Crystal record: Ti4Cu3 (P6/mmm)

This crystal was derived from Ta4Cu3 (P6/mmm) by replacing Ta by Ti.

Structure relaxed by r2SCAN in a DFT program. Relaxed separately: the hybrid HSEsol, PBEsol and the machine-learned potential PET-OMAD-S.

Computing times, on virtual CPUs of a shared AMD EPYC server
Method | k-points | One run
r2SCAN | 9×9×8 | 39 s on 1 CPU
PBEsol | 9×9×8 | 32 s on 1 CPU
r2SCAN+SOC | 9×9×8 | 82 s on 1 CPU
HSEsol | 7×7×7 | 29 s on 6 CPUs
PET-OMAD-S | n/a | under 1 s on 1 CPU
One run is the wall time to compute the 7-atom cell from scratch, at fixed geometry with those k-points, plus any analysis of its bands, orbitals and charges, which differs between methods.

HSEsol tends to make a metal's bands too wide and its moments too large, so a GGA is often nearer to measurement. HSEsol is HSE06's screened hybrid on PBEsol in place of PBE. The density of states is a broadened average over interpolated bands, and can be 20% or more from the value at the Fermi level itself.

Property | r2SCAN | HSEsol | PBEsol | PET-OMAD-S
Formation energy (eV/atom) | −0.071 | n/a | −0.088 | −0.101
Volume per atom (Å³) | 14.41 | 14.18 | 14.07 | 14.02
Bulk modulus (GPa) | 137 | n/a | 141 | 123
Density of states within 0.4 eV of E_F (states/eV per atom) | 1.20 | 0.94 | 1.25 | n/a
Shear modulus (GPa) | 52 | n/a | 55 | 54
Debye temperature from elasticity (K) | 395 | n/a | 404 | 401

It has no band gap in r2SCAN, and the states at the Fermi level are mainly Ti d. It has none in HSEsol either. The force field EAM disagrees on the shear modulus, giving 34 GPa.

At 0 K, PBEsol finds no imaginary vibration at the zone centre.

{"space_group": "P6/mmm (No. 191)", "abc_angstrom": [4.886, 4.886, 4.878], "angles": [90, 90, 120], "sites": [["Cu", "3g", 0, 0.5, 0.5], ["Ti", "2c", 0.3333, 0.6667, 0], ["Ti", "2e", 0, 0, 0.2393]]}